Relaxed structures: BaMnP2S8

In BaMnP2S8, one P atom in 6 was replaced by Si, Ti or As. All runs used one cell of 36 atoms, in which the atoms and the lattice relaxed.

BaMnP2S8 (P-3), spin-polarized, relaxed in HSE06:
{"group": "P-3", "cell": {"a": 5.883, "c": 8.779}, "sites": [["Ba", "1a", 0, 0, 0], ["Mn", "1b", 0, 0, 0.5], ["P", "2d", "1/3", "2/3", 0.7268], ["S", "2d", "1/3", "2/3", 0.9543], ["S", "6g", 0.0014, 0.3221, 0.3326]]}

Si substituting for P in BaMnP2S8 (P-3), 1 in 6, spin-polarized, relaxed in r2SCAN:
{"group": "R3", "cell": {"a": 10.213, "c": 25.834}, "sites": [["Ba", "9b", 0.0026, 0.6668, 0.3326], ["Mn", "9b", 0.0008, 0.6694, 0.5009], ["P", "3a", 0, 0, 0.2431], ["P", "3a", 0, 0, 0.5756], ["P", "9b", 0.0002, 0.3309, 0.0911], ["S", "3a", 0, 0, 0.3206], ["S", "3a", 0, 0, 0.6533], ["S", "3a", 0, 0, 0.9894], ["S", "9b", 0.0018, 0.3284, 0.0132], ["S", "9b", 0.105, 0.8799, 0.112], ["S", "9b", 0.1056, 0.5601, 0.1093], ["S", "9b", 0.1067, 0.8806, 0.7785], ["S", "9b", 0.2081, 0.7757, 0.5556], ["S", "9b", 0.2124, 0.7734, 0.8895], ["S", "9b", 0.2201, 0.4404, 0.2205], ["Si", "3a", 0, 0, 0.908]]}

Si substituting for P in BaMnP2S8 (P-3), 1 in 6, spin-polarized, relaxed in PBEsol:
{"group": "R3", "cell": {"a": 10.005, "c": 25.267}, "sites": [["Ba", "9b", 0.0001, 0.6649, 0.0005], ["Mn", "9b", 0.0027, 0.6669, 0.4992], ["P", "3a", 0, 0, 0.0909], ["P", "3a", 0, 0, 0.7583], ["P", "9b", 0.0003, 0.3322, 0.2419], ["S", "3a", 0, 0, 0.0114], ["S", "3a", 0, 0, 0.3419], ["S", "3a", 0, 0, 0.6787], ["S", "9b", 0.0035, 0.3356, 0.9884], ["S", "9b", 0.0937, 0.5517, 0.112], ["S", "9b", 0.0994, 0.5544, 0.7783], ["S", "9b", 0.1008, 0.5486, 0.4468], ["S", "9b", 0.211, 0.7662, 0.5561], ["S", "9b", 0.2129, 0.7669, 0.2208], ["S", "9b", 0.2133, 0.7666, 0.8874], ["Si", "3a", 0, 0, 0.4247]]}

Si substituting for P in BaMnP2S8 (P-3), 1 in 6, spin-polarized, relaxed in r2SCAN+rVV10:
{"group": "R3", "cell": {"a": 10.14, "c": 25.493}, "sites": [["Ba", "9b", 0.0006, 0.6696, 0.6672], ["Mn", "9b", 0.0028, 0.6676, 0.4991], ["P", "3a", 0, 0, 0.0897], ["P", "3a", 0, 0, 0.7569], ["P", "9b", 0.0027, 0.3358, 0.9097], ["S", "3a", 0, 0, 0.0111], ["S", "3a", 0, 0, 0.342], ["S", "3a", 0, 0, 0.6782], ["S", "9b", 0.0073, 0.3387, 0.9886], ["S", "9b", 0.0976, 0.5548, 0.1108], ["S", "9b", 0.1041, 0.557, 0.7771], ["S", "9b", 0.1056, 0.5513, 0.4459], ["S", "9b", 0.2137, 0.7718, 0.5575], ["S", "9b", 0.2145, 0.7701, 0.8882], ["S", "9b", 0.2154, 0.772, 0.2218], ["Si", "3a", 0, 0, 0.4244]]}

Ti substituting for P in BaMnP2S8 (P-3), 1 in 6, spin-polarized, relaxed in r2SCAN:
{"group": "R3", "cell": {"a": 10.265, "c": 25.902}, "sites": [["Ba", "9b", 0.0017, 0.6682, 0.3332], ["Mn", "9b", 0.0047, 0.6767, 0.8322], ["P", "3a", 0, 0, 0.0899], ["P", "3a", 0, 0, 0.7595], ["P", "9b", 0.0024, 0.3334, 0.2422], ["S", "3a", 0, 0, 0.0124], ["S", "3a", 0, 0, 0.3417], ["S", "3a", 0, 0, 0.682], ["S", "9b", 0.0011, 0.3313, 0.3199], ["S", "9b", 0.0828, 0.5563, 0.1097], ["S", "9b", 0.1021, 0.8758, 0.11], ["S", "9b", 0.1025, 0.2247, 0.7822], ["S", "9b", 0.2106, 0.7731, 0.558], ["S", "9b", 0.2125, 0.7731, 0.2207], ["S", "9b", 0.2157, 0.7749, 0.8881], ["Ti", "3a", 0, 0, 0.4262]]}

Ti substituting for P in BaMnP2S8 (P-3), 1 in 6, spin-polarized, relaxed in PBEsol:
{"group": "R3", "cell": {"a": 10.053, "c": 25.233}, "sites": [["Ba", "9b", 0.0005, 0.665, 0.6663], ["Mn", "9b", 0.0048, 0.6772, 0.8321], ["P", "3a", 0, 0, 0.09], ["P", "3a", 0, 0, 0.7601], ["P", "9b", 0.0043, 0.3346, 0.2417], ["S", "3a", 0, 0, 0.0103], ["S", "3a", 0, 0, 0.3451], ["S", "3a", 0, 0, 0.6807], ["S", "9b", 0.0008, 0.3394, 0.9882], ["S", "9b", 0.073, 0.5489, 0.1085], ["S", "9b", 0.1007, 0.559, 0.7772], ["S", "9b", 0.1019, 0.2309, 0.7838], ["S", "9b", 0.2112, 0.7678, 0.5566], ["S", "9b", 0.212, 0.7651, 0.219], ["S", "9b", 0.2163, 0.7695, 0.8874], ["Ti", "3a", 0, 0, 0.4313]]}

Ti substituting for P in BaMnP2S8 (P-3), 1 in 6, spin-polarized, relaxed in r2SCAN+rVV10:
{"group": "R3", "cell": {"a": 10.189, "c": 25.545}, "sites": [["Ba", "9b", 0.0014, 0.6667, 0.3332], ["Mn", "9b", 0.004, 0.6762, 0.8323], ["P", "3a", 0, 0, 0.0893], ["P", "3a", 0, 0, 0.7582], ["P", "9b", 0.0003, 0.336, 0.9096], ["S", "3a", 0, 0, 0.0108], ["S", "3a", 0, 0, 0.3408], ["S", "3a", 0, 0, 0.6797], ["S", "9b", 0.0012, 0.3301, 0.3217], ["S", "9b", 0.0807, 0.5522, 0.1095], ["S", "9b", 0.1031, 0.2265, 0.7814], ["S", "9b", 0.1054, 0.5612, 0.7767], ["S", "9b", 0.2128, 0.7719, 0.5581], ["S", "9b", 0.2142, 0.7715, 0.2208], ["S", "9b", 0.2169, 0.7731, 0.8882], ["Ti", "3a", 0, 0, 0.4264]]}

As substituting for P in BaMnP2S8 (P-3), 1 in 6, spin-polarized, relaxed in r2SCAN:
{"group": "R3", "cell": {"a": 10.222, "c": 26.028}, "sites": [["As", "3a", 0, 0, 0.9081], ["Ba", "9b", 0.0003, 0.6662, 0.6671], ["Mn", "9b", 0.0036, 0.6695, 0.1663], ["P", "3a", 0, 0, 0.2426], ["P", "3a", 0, 0, 0.5754], ["P", "9b", 0.0014, 0.3342, 0.4243], ["S", "3a", 0, 0, 0.3194], ["S", "3a", 0, 0, 0.6521], ["S", "3a", 0, 0, 0.9898], ["S", "9b", 0.0024, 0.3346, 0.3475], ["S", "9b", 0.1044, 0.8788, 0.4439], ["S", "9b", 0.1059, 0.8802, 0.779], ["S", "9b", 0.1076, 0.5591, 0.7781], ["S", "9b", 0.205, 0.7813, 0.5549], ["S", "9b", 0.2119, 0.772, 0.8886], ["S", "9b", 0.2165, 0.7769, 0.2212]]}

As substituting for P in BaMnP2S8 (P-3), 1 in 6, spin-polarized, relaxed in PBEsol:
{"group": "R3", "cell": {"a": 10.026, "c": 25.4}, "sites": [["As", "3a", 0, 0, 0.908], ["Ba", "9b", 0.0004, 0.6661, 0.6672], ["Mn", "9b", 0.0038, 0.6694, 0.1662], ["P", "3a", 0, 0, 0.2423], ["P", "3a", 0, 0, 0.5755], ["P", "9b", 0.0017, 0.3344, 0.4245], ["S", "3a", 0, 0, 0.3212], ["S", "3a", 0, 0, 0.6542], ["S", "3a", 0, 0, 0.992], ["S", "9b", 0.0027, 0.335, 0.3456], ["S", "9b", 0.0985, 0.8781, 0.4444], ["S", "9b", 0.0997, 0.8791, 0.7797], ["S", "9b", 0.1024, 0.8821, 0.1122], ["S", "9b", 0.2036, 0.787, 0.5543], ["S", "9b", 0.211, 0.7769, 0.8877], ["S", "9b", 0.2158, 0.7819, 0.2206]]}

As substituting for P in BaMnP2S8 (P-3), 1 in 6, spin-polarized, relaxed in r2SCAN+rVV10:
{"group": "R3", "cell": {"a": 10.153, "c": 25.639}, "sites": [["As", "3a", 0, 0, 0.4242], ["Ba", "9b", 0.0008, 0.6669, 0.9994], ["Mn", "9b", 0.0009, 0.664, 0.5003], ["P", "3a", 0, 0, 0.0898], ["P", "3a", 0, 0, 0.7569], ["P", "9b", 0.0005, 0.3324, 0.5767], ["S", "3a", 0, 0, 0.0119], ["S", "3a", 0, 0, 0.3414], ["S", "3a", 0, 0, 0.6791], ["S", "9b", 0.001, 0.3355, 0.3212], ["S", "9b", 0.089, 0.5489, 0.1116], ["S", "9b", 0.105, 0.5538, 0.4452], ["S", "9b", 0.1051, 0.5584, 0.7779], ["S", "9b", 0.2137, 0.7698, 0.5564], ["S", "9b", 0.2147, 0.771, 0.2214], ["S", "9b", 0.2168, 0.7731, 0.8887]]}

As substituting for P in BaMnP2S8 (P-3), 1 in 6, spin-polarized, relaxed in HSE06:
{"group": "R3", "cell": {"a": 10.222, "c": 26.378}, "sites": [["As", "3a", 0, 0, 0.4255], ["Ba", "9b", 0.0008, 0.6668, 0.9995], ["Mn", "9b", 0.0004, 0.6635, 0.5003], ["P", "3a", 0, 0, 0.0908], ["P", "3a", 0, 0, 0.7581], ["P", "9b", 0.0006, 0.3347, 0.2422], ["S", "3a", 0, 0, 0.0151], ["S", "3a", 0, 0, 0.345], ["S", "3a", 0, 0, 0.6825], ["S", "9b", 0.0008, 0.3356, 0.3179], ["S", "9b", 0.0917, 0.5525, 0.1114], ["S", "9b", 0.1052, 0.8792, 0.1107], ["S", "9b", 0.1072, 0.5564, 0.4449], ["S", "9b", 0.2126, 0.7719, 0.5567], ["S", "9b", 0.2144, 0.7737, 0.2216], ["S", "9b", 0.2154, 0.7749, 0.8892]]}
